Relaxed structures: Ba2F2BrI

One point defect at a time was put into Ba2F2BrI: F vacancy; Br vacancy; F interstitial. The perfect cell has 24 atoms. Its lattice was held, and the atoms relaxed.

Ba2F2BrI (P4mm), relaxed in r2SCAN:
{"group": "P4mm", "cell": {"a": 4.572, "c": 7.968}, "sites": [["Ba", "1a", 0, 0, 0.9993], ["Ba", "1b", 0.5, 0.5, 0.3489], ["Br", "1b", 0.5, 0.5, 0.8583], ["F", "2c", 0, 0.5, 0.1808], ["I", "1a", 0, 0, 0.543]]}

A neutral F vacancy in Ba2F2BrI (P4mm), 24-atom cell, spin-polarized, relaxed in r2SCAN:
{"group": "Imm2", "cell": {"a": 9.145, "b": 9.145, "c": 15.936}, "sites": [["Ba", "4c", 0.2452, 0.5, 0.7514], ["Ba", "4c", 0.2499, 0, 0.7507], ["Ba", "4d", 0, 0.2496, 0.5756], ["Ba", "4d", 0, 0.2533, 0.0748], ["Br", "4d", 0, 0.246, 0.3176], ["Br", "4d", 0, 0.2485, 0.8221], ["F", "2a", 0, 0, 0.6599], ["F", "2b", 0, 0.5, 0.1603], ["F", "2b", 0, 0.5, 0.6597], ["F", "8e", 0.2489, 0.2489, 0.6596], ["I", "4c", 0.2486, 0, 0.4782], ["I", "4c", 0.2488, 0, 0.9797]]}

A neutral F vacancy in Ba2F2BrI (P4mm), 24-atom cell, spin-polarized, relaxed in PBEsol:
{"group": "Imm2", "cell": {"a": 9.0, "b": 9.0, "c": 15.687}, "sites": [["Ba", "4c", 0.2451, 0.5, 0.752], ["Ba", "4c", 0.25, 0.5, 0.2515], ["Ba", "4d", 0, 0.2497, 0.5736], ["Ba", "4d", 0, 0.2543, 0.0721], ["Br", "4d", 0, 0.2454, 0.3203], ["Br", "4d", 0, 0.2485, 0.8254], ["F", "2a", 0, 0, 0.6599], ["F", "2b", 0, 0.5, 0.1602], ["F", "2b", 0, 0.5, 0.6594], ["F", "8e", 0.2494, 0.2494, 0.6594], ["I", "4c", 0.248, 0, 0.4768], ["I", "4c", 0.2483, 0, 0.9789]]}

A neutral F vacancy in Ba2F2BrI (P4mm), 24-atom cell, spin-polarized, relaxed in r2SCAN+D3(BJ)-ATM:
{"group": "Imm2", "cell": {"a": 9.112, "b": 9.112, "c": 15.808}, "sites": [["Ba", "4c", 0.2456, 0.5, 0.7514], ["Ba", "4c", 0.2498, 0, 0.751], ["Ba", "4d", 0, 0.2496, 0.5744], ["Ba", "4d", 0, 0.2532, 0.0737], ["Br", "4d", 0, 0.2462, 0.3192], ["Br", "4d", 0, 0.2487, 0.8234], ["F", "2a", 0, 0, 0.6599], ["F", "2b", 0, 0.5, 0.1603], ["F", "2b", 0, 0.5, 0.6594], ["F", "8e", 0.249, 0.2491, 0.6595], ["I", "4c", 0.2486, 0, 0.4779], ["I", "4c", 0.2489, 0, 0.9795]]}

A neutral Br vacancy in Ba2F2BrI (P4mm), 24-atom cell, spin-polarized, relaxed in r2SCAN:
{"group": "I4mm", "cell": {"a": 9.145, "c": 15.936}, "sites": [["Ba", "2a", 0, 0, 0.0786], ["Ba", "2a", 0, 0, 0.5738], ["Ba", "4b", 0, 0.5, 0.0752], ["Ba", "8c", 0.2488, 0.2488, 0.7505], ["Br", "2a", 0, 0, 0.3205], ["Br", "4b", 0, 0.5, 0.3208], ["F", "8d", 0, 0.249, 0.6591], ["F", "8d", 0, 0.2518, 0.1601], ["I", "8c", 0.2475, 0.2475, 0.9775]]}

A neutral Br vacancy in Ba2F2BrI (P4mm), 24-atom cell, spin-polarized, relaxed in PBEsol:
{"group": "I4mm", "cell": {"a": 9.0, "c": 15.687}, "sites": [["Ba", "2a", 0, 0, 0.0752], ["Ba", "2a", 0, 0, 0.5726], ["Ba", "4b", 0, 0.5, 0.0732], ["Ba", "8c", 0.2497, 0.2497, 0.751], ["Br", "2a", 0, 0, 0.324], ["Br", "4b", 0, 0.5, 0.3244], ["F", "8d", 0, 0.2492, 0.6596], ["F", "8d", 0, 0.2514, 0.1597], ["I", "8c", 0.2479, 0.2479, 0.9762]]}

A neutral Br vacancy in Ba2F2BrI (P4mm), 24-atom cell, spin-polarized, relaxed in r2SCAN+D3(BJ)-ATM:
{"group": "I4mm", "cell": {"a": 9.112, "c": 15.808}, "sites": [["Ba", "2a", 0, 0, 0.078], ["Ba", "2a", 0, 0, 0.5723], ["Ba", "4b", 0, 0.5, 0.074], ["Ba", "8c", 0.2485, 0.2485, 0.7508], ["Br", "2a", 0, 0, 0.3221], ["Br", "4b", 0, 0.5, 0.3224], ["F", "8d", 0, 0.2489, 0.6588], ["F", "8d", 0, 0.252, 0.1602], ["I", "8c", 0.2471, 0.2471, 0.9772]]}

A neutral F interstitial in Ba2F2BrI (P4mm), 24-atom cell, spin-polarized, relaxed in r2SCAN:
25
Lattice="9.1449 0 0 0 -9.1449 0 -4.5724 -4.5724 -7.9678" pbc="T T T"
Ba -4.555 -4.572 -7.967
Ba -0.017 -4.572 -7.967
Ba -4.503 -9.145 -7.866
Ba -0.07 -9.145 -7.866
F 2.286 -9.145 -6.564
F -0.032 -11.468 -6.462
F 4.604 -11.468 -6.462
F -0.032 -6.822 -6.462
F 4.604 -6.822 -6.462
F -2.286 -4.572 -6.532
F 2.286 -4.572 -6.541
F -2.286 -9.145 -6.435
Ba 2.286 -11.385 -5.286
Ba 2.286 -6.905 -5.286
Ba -2.286 -11.524 -5.038
Ba -2.286 -6.766 -5.038
F 6.859 -4.572 -3.739
I 0.029 -9.145 -3.624
I 4.543 -9.145 -3.624
I 0.474 -4.572 -3.457
I 4.099 -4.572 -3.457
Br 6.859 -6.83 -1.083
Br 6.859 -2.315 -1.083
Br 2.286 -6.892 -1.023
Br 2.286 -2.253 -1.023

A neutral F interstitial in Ba2F2BrI (P4mm), 24-atom cell, spin-polarized, relaxed in PBEsol:
25
Lattice="9.0005 0 0 0 -9.0005 0 -4.5002 -4.5002 -7.8435" pbc="T T T"
Ba -4.434 -9 -7.76
Ba -0.066 -9 -7.76
F 2.25 -9 -6.465
F -0.035 -11.28 -6.361
F 4.535 -11.28 -6.361
F -0.035 -6.721 -6.361
F 4.535 -6.721 -6.361
F -2.25 -4.5 -6.426
F 2.25 -4.5 -6.427
F -2.25 -9 -6.341
Ba 2.25 -11.203 -5.173
Ba 2.25 -6.798 -5.173
Ba -2.25 -11.333 -4.938
Ba -2.25 -6.668 -4.938
F 6.75 -4.5 -3.637
I 0.026 -9 -3.546
I 4.474 -9 -3.546
I 0.456 -4.5 -3.389
I 4.044 -4.5 -3.389
Br 2.25 -6.788 -1.064
Br 6.75 -6.735 -1.097
Br 6.75 -2.265 -1.097
Br 2.25 -2.212 -1.064
Ba 0.016 -9 -0.005
Ba 4.484 -9 -0.005

A neutral F interstitial in Ba2F2BrI (P4mm), 24-atom cell, spin-polarized, relaxed in r2SCAN+D3(BJ)-ATM:
25
Lattice="9.1123 0 0 0 -9.1123 0 -4.5562 -4.5562 -7.904" pbc="T T T"
Ba -4.488 -9.112 -7.811
Ba -0.068 -9.112 -7.811
F 2.278 -9.112 -6.516
F -2.278 -4.556 -6.47
F 2.278 -4.556 -6.486
F -0.033 -11.424 -6.41
F 4.589 -11.424 -6.41
F -2.278 -9.112 -6.381
F -0.033 -6.801 -6.41
F 4.589 -6.801 -6.41
Ba 2.278 -11.342 -5.229
Ba 2.278 -6.883 -5.229
Ba -2.278 -11.478 -4.98
Ba -2.278 -6.747 -4.98
F 6.834 -4.556 -3.679
I 0.031 -9.112 -3.589
I 4.525 -9.112 -3.589
I 0.46 -4.556 -3.434
I 4.096 -4.556 -3.434
Br 6.834 -6.81 -1.095
Br 6.834 -2.303 -1.095
Br 2.278 -6.871 -1.038
Br 2.278 -2.242 -1.038
Ba 0.017 0 0
Ba 4.539 0 0
